Hexagonal Eu3Ni7B2 from first principles

The starting structure is Materials Project mp-1225962.

VASP relaxed the atoms and the lattice in PBE+U, with PBE PAW potentials (B, Ni_pv, Eu), a 520 eV cutoff, Gaussian smearing of 0.1 eV, U = 6 eV on Eu f and 6×6×4 k-points along the computed cell's own vectors. The spins are collinear and spin–orbit coupling is left out, so no moment has an orbital part. An atom's moment is the part within a sphere round it, so the atoms' moments needn't add up to the cell's.

Computing times, on virtual CPUs of a shared Intel Xeon server
Method | k-points | Work | Runs | Total CPU time
PBE+U (VASP) | 6×6×4 | 1 cell of 12 atoms, relaxed | 8 | 27 h
A total includes any relaxation, mostly from another method's geometry, and further runs for band edges, spin states, other properties or references, whose cells and meshes can differ.

The PBE+U formation energy is against the pure elements, each relaxed by the same method, and has no fitted corrections. In a test on known compounds, such values lay typically 0.05 eV per atom from measured enthalpies, and over 0.18 in one case of ten. It doesn't show whether the crystal is stable against other compounds.

The crystal is hexagonal (P-6m2). Its 12-atom cell in fractional coordinates:
a, b, c = 5.288, 5.288, 7.284 Å; α, β, γ = 90°, 90°, 120°
B 0.6667 0.3333 0.5
B 0.3333 0.6667 0.5
Ni 0.494 0.988 0.6838
Ni 0.012 0.506 0.6838
Ni 0.494 0.506 0.6838
Ni 0.494 0.988 0.3162
Ni 0.012 0.506 0.3162
Ni 0.494 0.506 0.3162
Ni 0.3333 0.6667 0
Eu 0 0 0
Eu 0 0 0.5
Eu 0.6667 0.3333 0

Spin moments in μB, in the same order of atoms:
PBE+U: −0.01 0.01 −0.04 −0.04 −0.04 −0.04 −0.04 −0.04 −0.16 6.79 6.68 6.78

Property | Method and value
Net spin moment of the 12-atom cell | PBE+U gives 21.28 μB
Formation energy | PBE+U gives −0.172 eV/atom
Volume | PBE+U gives 14.70 Å³ per atom

In PBE+U the state given has antiparallel spins that don't cancel, and no gap or one of under 0.1 eV. Its spins started with sizes of 1.5 μB on Ni and 7 μB on Eu. The crystal was first relaxed from a start with the spin of Eu opposed to those of the 3d metals, and one other pattern of signs was then tried at that geometry. That ended with much the same moments as the first. An order that wasn't tried may lie lower. The relaxation kept the symmetry of the atoms and their starting spins. Any distortions of under 0.02 Å were then averaged out.